Relaxed structures: SrSi2

In SrSi2, every Sr atom was replaced by Ca, Ba or La. Each began in the structure of SrSi2, and the atoms and the lattice relaxed within its symmetry.

SrSi2 (P4332), relaxed in rVV10 (VASP):
{"group": "P4_332", "cell": {"a": 6.587}, "sites": [["Si", "8c", 0.0768, 0.5768, 0.9232], ["Sr", "4a", 0.125, 0.125, 0.125]]}

CaSi2 (P4332), relaxed in PBE (Quantum ESPRESSO):
{"group": "P4_332", "cell": {"a": 6.378}, "sites": [["Ca", "4a", 0.125, 0.125, 0.125], ["Si", "8c", 0.0715, 0.5715, 0.9285]]}

CaSi2 (P4332), relaxed in rVV10 (VASP):
{"group": "P4_332", "cell": {"a": 6.391}, "sites": [["Ca", "4a", 0.125, 0.125, 0.125], ["Si", "8c", 0.0702, 0.5702, 0.9298]]}

BaSi2 (P4332), relaxed in rVV10 (VASP):
{"group": "P4_332", "cell": {"a": 6.784}, "sites": [["Ba", "4a", 0.125, 0.125, 0.125], ["Si", "8c", 0.0807, 0.5807, 0.9193]]}

LaSi2 (P4332), unstable to distortion according to a learned potential, relaxed in PBE (Quantum ESPRESSO):
{"group": "P4_332", "cell": {"a": 6.44}, "sites": [["La", "4a", 0.125, 0.125, 0.125], ["Si", "8c", 0.0761, 0.5761, 0.9239]]}

LaSi2 (P4332), unstable to distortion according to a learned potential, relaxed in rVV10 (VASP):
{"group": "P4_332", "cell": {"a": 6.482}, "sites": [["La", "4a", 0.125, 0.125, 0.125], ["Si", "8c", 0.0766, 0.5766, 0.9234]]}

LaSi2 (P4332), unstable to distortion according to a learned potential, relaxed in r2SCAN (VASP):
{"group": "P4_332", "cell": {"a": 6.435}, "sites": [["La", "4a", 0.125, 0.125, 0.125], ["Si", "8c", 0.0774, 0.5774, 0.9226]]}

CaSi2 (P4332), held on the lattice of SrSi2, relaxed in PBE (Quantum ESPRESSO):
{"group": "P4_332", "cell": {"a": 6.556}, "sites": [["Ca", "4a", 0.125, 0.125, 0.125], ["Si", "8c", 0.0731, 0.5731, 0.9269]]}

CaSi2 (P4332), held on the lattice of SrSi2, relaxed in rVV10 (VASP):
{"group": "P4_332", "cell": {"a": 6.583}, "sites": [["Ca", "4a", 0.125, 0.125, 0.125], ["Si", "8c", 0.0717, 0.5717, 0.9283]]}
